Relaxed structures: YRu3B2

One point defect at a time was put into YRu3B2: B vacancy; Y vacancy. The perfect cell has 36 atoms. Its lattice was held, and the atoms relaxed.

A neutral B vacancy in YRu3B2 (P6/mmm), 36-atom cell, relaxed in r2SCAN (VASP):
{"group": "R32", "cell": {"a": 9.499, "c": 18.102}, "sites": [["B", "3a", 0, 0, 0], ["B", "6c", 0, 0, 0.1665], ["B", "6c", 0, 0, 0.3291], ["B", "9d", 0, 0.3351, 0], ["B", "9e", 0, 0.319, 0.5], ["Ru", "18f", 0.0008, 0.1681, 0.0844], ["Ru", "18f", 0.002, 0.1688, 0.2479], ["Ru", "18f", 0.0021, 0.1639, 0.412], ["Y", "9d", 0, 0.6765, 0], ["Y", "9e", 0, 0.6718, 0.5]]}

A neutral B vacancy in YRu3B2 (P6/mmm), 36-atom cell, relaxed in PBEsol (VASP):
{"group": "R32", "cell": {"a": 9.444, "c": 17.974}, "sites": [["B", "3a", 0, 0, 0], ["B", "6c", 0, 0, 0.1663], ["B", "6c", 0, 0, 0.3297], ["B", "9d", 0, 0.3354, 0], ["B", "9e", 0, 0.3201, 0.5], ["Ru", "18f", 0.0007, 0.168, 0.0841], ["Ru", "18f", 0.0015, 0.1684, 0.248], ["Ru", "18f", 0.0018, 0.1637, 0.413], ["Y", "9d", 0, 0.6739, 0], ["Y", "9e", 0, 0.6706, 0.5]]}

A neutral Y vacancy in YRu3B2 (P6/mmm), 36-atom cell, relaxed in r2SCAN (VASP):
{"group": "R-3m", "cell": {"a": 9.499, "c": 18.102}, "sites": [["B", "18f", 0, 0.3354, 0], ["B", "18g", 0, 0.3344, 0.5], ["Ru", "18h", 0.0013, 0.5007, 0.9141], ["Ru", "18h", 0.0045, 0.5023, 0.2528], ["Ru", "18h", 0.0084, 0.5042, 0.4161], ["Y", "3b", 0, 0, 0.5], ["Y", "6c", 0, 0, 0.1447], ["Y", "6c", 0, 0, 0.3272]]}
